Bi4AsTe2Se2Br (Cm)

This crystal was derived from Bi4AsTe4Br (C2/m; itself made from Bi2Te2Se by substitution) by replacing 50% of the Te by Se in an ordered pattern.

Method
GPAW relaxed the cell in PBE+D3(BJ), with GPAW's PBE PAW data sets, plane waves to 500 eV, Gaussian smearing of 0.02 eV, D3(BJ) dispersion. That geometry also served for the hybrid HSE06 (VASP). A copy was also relaxed with the machine-learned potential PET-OMat-S+D3(BJ).

Computing times, on virtual CPUs of a shared server
Method | k-points | One run
PBE+D3(BJ) (GPAW) | 6×3×6 | 2.6 min on 6 CPUs
r2SCAN+rVV10 (VASP) | 6×3×6 | not given
HSE06 (VASP) | 3×2×3 | not given
PET-OMat-S+D3(BJ) | n/a | under 1 s on 1 CPU
One run is the wall time to compute the 10-atom cell from scratch, at fixed geometry with those k-points, plus any analysis of its bands, orbitals and charges, which differs between methods.

The HSE06 k-mesh misses a band edge, which was reached by a step of 0.18 eV along the PBE+D3(BJ) bands. Spin-orbit coupling is left out of the properties listed below, though the crystal holds Bi and Te. The formation energy's elemental references include the Br2 molecule. A review of the runs doubts the band gap from HSE06 (VASP), as the step to a band edge, which was taken from another method's bands, may not hold here.

Structure
The crystal is monoclinic (Cm). Its primitive cell in POSCAR format:
Bi4AsTe2Se2Br
1.0
0 4.2303 0
-0.8908 0 7.3307
9.8055 -2.1152 -0.1139
As Br Te Se Bi
1 1 2 2 4
Direct
0.4996 0.5012 0.9993
0.9982 0.0098 0.9964
0.3094 0.0978 0.6189
0.1945 0.4139 0.389
0.8211 0.608 0.6422
0.6756 0.902 0.3512
0.8989 0.308 0.7978
0.6087 0.207 0.2174
0.4042 0.7692 0.8084
0.0897 0.6832 0.1795

Properties
Property | Method and value
Band gap (eV) | HSE06 gives 0.18
Formation energy (eV/atom) | PBE+D3(BJ) gives −0.272, PET-OMat-S+D3(BJ) gives −0.266
Volume per atom (Å³) | PBE+D3(BJ) gives 30.37, PET-OMat-S+D3(BJ) gives 30.60
Bulk modulus (GPa) | PET-OMat-S+D3(BJ) gives 30

Stability
At 0 K, PET-OMat-S+D3(BJ) finds no imaginary vibration in a supercell of 80 atoms.